Relaxed structures: TaS2

A uniaxial stress strained TaS2 along [1-100]. Positive strain is tensile. The atoms and the rest of the lattice relaxed, so that the only stress is the imposed one.

TaS2 (P63/mmc), relaxed in r2SCAN+D3(BJ) (our DFT code):
{"group": "P6_3/mmc", "cell": {"a": 3.319, "c": 12.099}, "sites": [["S", "4f", "1/3", "2/3", 0.1218], ["Ta", "2b", 0, 0, 0.25]]}

TaS2 (P63/mmc), relaxed in vdW-DF3-opt2 (Quantum ESPRESSO):
{"group": "P6_3/mmc", "cell": {"a": 3.316, "c": 11.927}, "sites": [["S", "4f", "1/3", "2/3", 0.1186], ["Ta", "2b", 0, 0, 0.25]]}

TaS2 (P63/mmc), relaxed in r2SCAN+rVV10 (our DFT code):
{"group": "P6_3/mmc", "cell": {"a": 3.323, "c": 12.161}, "sites": [["S", "4f", "1/3", "2/3", 0.1223], ["Ta", "2b", 0, 0, 0.25]]}

TaS2 (P63/mmc), relaxed in HSE06+D3(BJ) (our DFT code):
{"group": "P6_3/mmc", "cell": {"a": 3.276, "c": 11.594}, "sites": [["S", "4f", "1/3", "2/3", 0.1161], ["Ta", "2b", 0, 0, 0.25]]}

TaS2 (P63/mmc), relaxed in optB88-vdW (CP2K):
{"group": "P6_3/mmc", "cell": {"a": 3.337, "c": 12.172}, "sites": [["S", "4f", "1/3", "2/3", 0.1212], ["Ta", "2b", 0, 0, 0.25]]}

TaS2 (P63/mmc), -1.2% uniaxial strain along [1-100], relaxed in r2SCAN+D3(BJ) (our DFT code):
{"group": "Cmcm", "cell": {"a": 3.333, "b": 5.68, "c": 12.111}, "sites": [["S", "8f", 0, 0.3309, 0.6216], ["Ta", "4c", 0, 0.0034, 0.25]]}

TaS2 (P63/mmc), -1.2% uniaxial strain along [1-100], relaxed in rVV10 (our DFT code):
{"group": "Cmcm", "cell": {"a": 3.377, "b": 5.753, "c": 12.163}, "sites": [["S", "8f", 0, 0.3311, 0.6201], ["Ta", "4c", 0, 0.0032, 0.25]]}

TaS2 (P63/mmc), -1.2% uniaxial strain along [1-100], relaxed in r2SCAN+rVV10 (our DFT code):
{"group": "Cmcm", "cell": {"a": 3.337, "b": 5.687, "c": 12.174}, "sites": [["S", "8f", 0, 0.3309, 0.6221], ["Ta", "4c", 0, 0.0034, 0.25]]}

TaS2 (P63/mmc), -1.2% uniaxial strain along [1-100], relaxed in HSE06+D3(BJ) (our DFT code):
{"group": "Cmcm", "cell": {"a": 3.289, "b": 5.606, "c": 11.603}, "sites": [["S", "8f", 0, 0.3311, 0.6158], ["Ta", "4c", 0, 0.0031, 0.25]]}

TaS2 (P63/mmc), -1.2% uniaxial strain along [1-100], relaxed in optB88-vdW (CP2K):
{"group": "Cmcm", "cell": {"a": 3.352, "b": 5.711, "c": 12.19}, "sites": [["S", "8f", 0, 0.3315, 0.6211], ["Ta", "4c", 0, 0.0029, 0.25]]}

TaS2 (P63/mmc), +1.2% uniaxial strain along [1-100], relaxed in r2SCAN+D3(BJ) (our DFT code):
{"group": "Cmcm", "cell": {"a": 3.306, "b": 5.818, "c": 12.086}, "sites": [["S", "8f", 0, 0.3352, 0.1219], ["Ta", "4c", 0, 0.0028, 0.25]]}

TaS2 (P63/mmc), +1.2% uniaxial strain along [1-100], relaxed in rVV10 (our DFT code):
{"group": "Cmcm", "cell": {"a": 3.349, "b": 5.893, "c": 12.126}, "sites": [["S", "8f", 0, 0.3354, 0.1204], ["Ta", "4c", 0, 0.003, 0.25]]}

TaS2 (P63/mmc), +1.2% uniaxial strain along [1-100], relaxed in r2SCAN+rVV10 (our DFT code):
{"group": "Cmcm", "cell": {"a": 3.31, "b": 5.825, "c": 12.145}, "sites": [["S", "8f", 0, 0.3353, 0.1224], ["Ta", "4c", 0, 0.0028, 0.25]]}

TaS2 (P63/mmc), +1.2% uniaxial strain along [1-100], relaxed in HSE06+D3(BJ) (our DFT code):
{"group": "Cmcm", "cell": {"a": 3.265, "b": 5.742, "c": 11.585}, "sites": [["S", "8f", 0, 0.3352, 0.1164], ["Ta", "4c", 0, 0.0027, 0.25]]}

TaS2 (P63/mmc), +1.2% uniaxial strain along [1-100], relaxed in optB88-vdW (CP2K):
{"group": "Cmcm", "cell": {"a": 3.324, "b": 5.849, "c": 12.153}, "sites": [["S", "8f", 0, 0.335, 0.1213], ["Ta", "4c", 0, 0.0025, 0.25]]}

TaS2 (P63/mmc), +2.4% uniaxial strain along [1-100], relaxed in r2SCAN+D3(BJ) (our DFT code):
{"group": "Cmcm", "cell": {"a": 3.295, "b": 5.887, "c": 12.072}, "sites": [["S", "8f", 0, 0.3372, 0.1222], ["Ta", "4c", 0, 0.0056, 0.25]]}

TaS2 (P63/mmc), +2.4% uniaxial strain along [1-100], relaxed in rVV10 (our DFT code):
{"group": "Cmcm", "cell": {"a": 3.337, "b": 5.963, "c": 12.107}, "sites": [["S", "8f", 0, 0.3374, 0.1206], ["Ta", "4c", 0, 0.0058, 0.25]]}

TaS2 (P63/mmc), +2.4% uniaxial strain along [1-100], relaxed in vdW-DF3-opt2 (Quantum ESPRESSO):
{"group": "Cmcm", "cell": {"a": 3.292, "b": 5.881, "c": 11.886}, "sites": [["S", "8f", 0, 0.3371, 0.1189], ["Ta", "4c", 0, 0.0057, 0.25]]}

TaS2 (P63/mmc), +2.4% uniaxial strain along [1-100], relaxed in r2SCAN+rVV10 (our DFT code):
{"group": "Cmcm", "cell": {"a": 3.298, "b": 5.894, "c": 12.129}, "sites": [["S", "8f", 0, 0.3372, 0.1226], ["Ta", "4c", 0, 0.0055, 0.25]]}

TaS2 (P63/mmc), +2.4% uniaxial strain along [1-100], relaxed in HSE06+D3(BJ) (our DFT code):
{"group": "Cmcm", "cell": {"a": 3.254, "b": 5.81, "c": 11.575}, "sites": [["S", "8f", 0, 0.3369, 0.1167], ["Ta", "4c", 0, 0.0051, 0.25]]}

TaS2 (P63/mmc), +2.4% uniaxial strain along [1-100], relaxed in optB88-vdW (CP2K):
{"group": "Cmcm", "cell": {"a": 3.312, "b": 5.919, "c": 12.134}, "sites": [["S", "8f", 0, 0.337, 0.1215], ["Ta", "4c", 0, 0.0054, 0.25]]}

TaS2 (P63/mmc), +2.4% uniaxial strain along [1-100], other dimensions held, relaxed in r2SCAN+D3(BJ) (our DFT code):
{"group": "Cmcm", "cell": {"a": 3.319, "b": 5.887, "c": 12.099}, "sites": [["S", "8f", 0, 0.3363, 0.1227], ["Ta", "4c", 0, 0.0042, 0.25]]}

TaS2 (P63/mmc), +2.4% uniaxial strain along [1-100], other dimensions held, relaxed in rVV10 (our DFT code):
{"group": "Cmcm", "cell": {"a": 3.362, "b": 5.963, "c": 12.144}, "sites": [["S", "8f", 0, 0.3362, 0.1212], ["Ta", "4c", 0, 0.0042, 0.25]]}

TaS2 (P63/mmc), +2.4% uniaxial strain along [1-100], other dimensions held, relaxed in r2SCAN+rVV10 (our DFT code):
{"group": "Cmcm", "cell": {"a": 3.323, "b": 5.894, "c": 12.156}, "sites": [["S", "8f", 0, 0.3363, 0.1232], ["Ta", "4c", 0, 0.0042, 0.25]]}

TaS2 (P63/mmc), +2.4% uniaxial strain along [1-100], other dimensions held, relaxed in HSE06+D3(BJ) (our DFT code):
{"group": "Cmcm", "cell": {"a": 3.276, "b": 5.81, "c": 11.596}, "sites": [["S", "8f", 0, 0.3361, 0.1172], ["Ta", "4c", 0, 0.004, 0.25]]}

TaS2 (P63/mmc), +2.4% uniaxial strain along [1-100], other dimensions held, relaxed in optB88-vdW (CP2K):
{"group": "Cmcm", "cell": {"a": 3.337, "b": 5.919, "c": 12.178}, "sites": [["S", "8f", 0, 0.3359, 0.1222], ["Ta", "4c", 0, 0.0038, 0.25]]}
